Relaxed structures: BaTiO3

A uniaxial stress strained BaTiO3 along [11-20]. Positive strain is tensile. The atoms and the rest of the lattice relaxed, so that the only stress is the imposed one.

BaTiO3 (R3m), relaxed in vdW-DF3-opt2 (Quantum ESPRESSO):
{"group": "R3m", "cell": {"a": 5.681, "c": 6.986}, "sites": [["Ba", "3a", 0, 0, 0.0004], ["O", "9b", 0.005, 0.5025, 0.0145], ["Ti", "3a", 0, 0, 0.4879]]}

BaTiO3 (R3m), +0.5% uniaxial strain along [11-20], relaxed in r2SCAN (VASP):
{"group": "Cm", "cell": {"a": 5.709, "b": 5.706, "c": 3.996, "beta": 90.17}, "sites": [["Ba", "2a", 0.4993, 0.5, 0.9981], ["O", "2a", 0.013, 0.5, 0.9838], ["O", "4b", 0.2666, 0.2449, 0.4896], ["Ti", "2a", 0.4864, 0, 0.5071]]}

BaTiO3 (R3m), +0.5% uniaxial strain along [11-20], relaxed in PBEsol (VASP):
{"group": "Cm", "cell": {"a": 5.66, "b": 5.663, "c": 3.968, "beta": 90.13}, "sites": [["Ba", "2a", 0.4996, 0.5, 0.9976], ["O", "2a", 0.0131, 0.5, 0.9858], ["O", "4b", 0.2655, 0.2463, 0.4897], ["Ti", "2a", 0.4881, 0, 0.5053]]}

BaTiO3 (R3m), +0.5% uniaxial strain along [11-20], relaxed in vdW-DF3-opt2 (Quantum ESPRESSO):
{"group": "Cm", "cell": {"a": 5.71, "b": 5.709, "c": 4.001, "beta": 90.18}, "sites": [["Ba", "2a", 0.4996, 0.5, 0.9982], ["O", "2a", 0.0132, 0.5, 0.9834], ["O", "4b", 0.2665, 0.2453, 0.4891], ["Ti", "2a", 0.486, 0, 0.5083]]}

BaTiO3 (R3m), +0.5% uniaxial strain along [11-20], relaxed in LDA (SIESTA):
{"group": "Cm", "cell": {"a": 5.603, "b": 5.618, "c": 3.938, "beta": 90.04}, "sites": [["Ba", "2a", 0.0017, 0, 0.9956], ["O", "2a", 0.0115, 0.5, 0.9897], ["O", "4b", 0.2631, 0.2474, 0.4915], ["Ti", "2a", 0.4923, 0, 0.5]]}

BaTiO3 (R3m), +1% uniaxial strain along [11-20], relaxed in r2SCAN (VASP) (doubtful: two programs disagree under PBEsol):
{"group": "Cm", "cell": {"a": 5.728, "b": 5.734, "c": 3.971, "beta": 90.08}, "sites": [["Ba", "2a", 0.4983, 0.5, 0.9955], ["O", "2a", 0.0145, 0.5, 0.9894], ["O", "4b", 0.2674, 0.2438, 0.4918], ["Ti", "2a", 0.4843, 0, 0.4996]]}

BaTiO3 (R3m), +1% uniaxial strain along [11-20], relaxed in PBEsol (VASP) (doubtful: two programs disagree under PBEsol):
{"group": "Cm", "cell": {"a": 5.674, "b": 5.692, "c": 3.948, "beta": 90.06}, "sites": [["Ba", "2a", 0.4987, 0.5, 0.9953], ["O", "2a", 0.0145, 0.5, 0.9903], ["O", "4b", 0.2662, 0.2453, 0.4919], ["Ti", "2a", 0.4862, 0, 0.4987]]}

BaTiO3 (R3m), +1% uniaxial strain along [11-20], relaxed in vdW-DF3-opt2 (Quantum ESPRESSO):
{"group": "Cm", "cell": {"a": 5.727, "b": 5.738, "c": 3.978, "beta": 90.13}, "sites": [["Ba", "2a", 0.4988, 0.5, 0.9964], ["O", "2a", 0.0146, 0.5, 0.9873], ["O", "4b", 0.2672, 0.2442, 0.4907], ["Ti", "2a", 0.484, 0, 0.503]]}

BaTiO3 (R3m), +1% uniaxial strain along [11-20], relaxed in LDA (SIESTA):
{"group": "Cm", "cell": {"a": 5.608, "b": 5.646, "c": 3.927, "beta": 90.02}, "sites": [["Ba", "2a", 0.0011, 0, 0.9945], ["O", "2a", 0.0125, 0.5, 0.992], ["O", "4b", 0.2638, 0.2467, 0.4927], ["Ti", "2a", 0.4905, 0, 0.4963]]}

BaTiO3 (R3m), +1.5% uniaxial strain along [11-20], relaxed in r2SCAN (VASP):
{"group": "Cm", "cell": {"a": 5.737, "b": 5.762, "c": 3.959, "beta": 90.02}, "sites": [["Ba", "2a", 0.4977, 0.5, 0.9939], ["O", "2a", 0.0154, 0.5, 0.9929], ["O", "4b", 0.2678, 0.2429, 0.4934], ["Ti", "2a", 0.4831, 0, 0.4946]]}

BaTiO3 (R3m), +1.5% uniaxial strain along [11-20], relaxed in PBEsol (VASP):
{"group": "Amm2", "cell": {"a": 3.937, "b": 5.72, "c": 5.68}, "sites": [["Ba", "2b", 0.5, 0, 0.0018], ["O", "2b", 0.5, 0, 0.4846], ["O", "4d", 0, 0.2445, 0.7333], ["Ti", "2a", 0, 0, 0.5151]]}

BaTiO3 (R3m), +1.5% uniaxial strain along [11-20], relaxed in vdW-DF3-opt2 (Quantum ESPRESSO):
{"group": "Cm", "cell": {"a": 5.74, "b": 5.766, "c": 3.961, "beta": 90.01}, "sites": [["Ba", "2a", 0.498, 0.5, 0.9938], ["O", "2a", 0.0157, 0.5, 0.9933], ["O", "4b", 0.2677, 0.2432, 0.4935], ["Ti", "2a", 0.4826, 0, 0.4942]]}

BaTiO3 (R3m), +1.5% uniaxial strain along [11-20], relaxed in LDA (SIESTA):
{"group": "Cm", "cell": {"a": 5.611, "b": 5.674, "c": 3.92, "beta": 90.0}, "sites": [["Ba", "2a", 0.4993, 0.5, 0.9939], ["O", "2a", 0.4867, 0, 0.9935], ["O", "4b", 0.2357, 0.254, 0.4935], ["Ti", "2a", 0.0108, 0.5, 0.4938]]}

BaTiO3 (R3m), +1.5% uniaxial strain along [11-20], other dimensions held, relaxed in r2SCAN (VASP):
{"group": "Cm", "cell": {"a": 5.692, "b": 5.762, "c": 4.02, "beta": 90.22}, "sites": [["Ba", "2a", 0.499, 0.5, 0.9996], ["O", "2a", 0.0129, 0.5, 0.9806], ["O", "4b", 0.2672, 0.2441, 0.4886], ["Ti", "2a", 0.4856, 0, 0.5109]]}

BaTiO3 (R3m), +1.5% uniaxial strain along [11-20], other dimensions held, relaxed in PBEsol (VASP):
{"group": "Cm", "cell": {"a": 5.647, "b": 5.72, "c": 3.989, "beta": 90.16}, "sites": [["Ba", "2a", 0.4992, 0.5, 0.9992], ["O", "2a", 0.0132, 0.5, 0.9829], ["O", "4b", 0.2662, 0.2454, 0.4886], ["Ti", "2a", 0.487, 0, 0.5089]]}

BaTiO3 (R3m), +1.5% uniaxial strain along [11-20], other dimensions held, relaxed in vdW-DF3-opt2 (Quantum ESPRESSO):
{"group": "Cm", "cell": {"a": 5.696, "b": 5.766, "c": 4.022, "beta": 90.21}, "sites": [["Ba", "2a", 0.4993, 0.5, 0.9994], ["O", "2a", 0.0132, 0.5, 0.9808], ["O", "4b", 0.2671, 0.2444, 0.4883], ["Ti", "2a", 0.4851, 0, 0.5114]]}

BaTiO3 (R3m), +1.5% uniaxial strain along [11-20], other dimensions held, relaxed in LDA (SIESTA):
{"group": "Cm", "cell": {"a": 5.593, "b": 5.674, "c": 3.954, "beta": 90.05}, "sites": [["Ba", "2a", 0.0012, 0, 0.997], ["O", "2a", 0.0119, 0.5, 0.9869], ["O", "4b", 0.2641, 0.2465, 0.4903], ["Ti", "2a", 0.4906, 0, 0.5038]]}
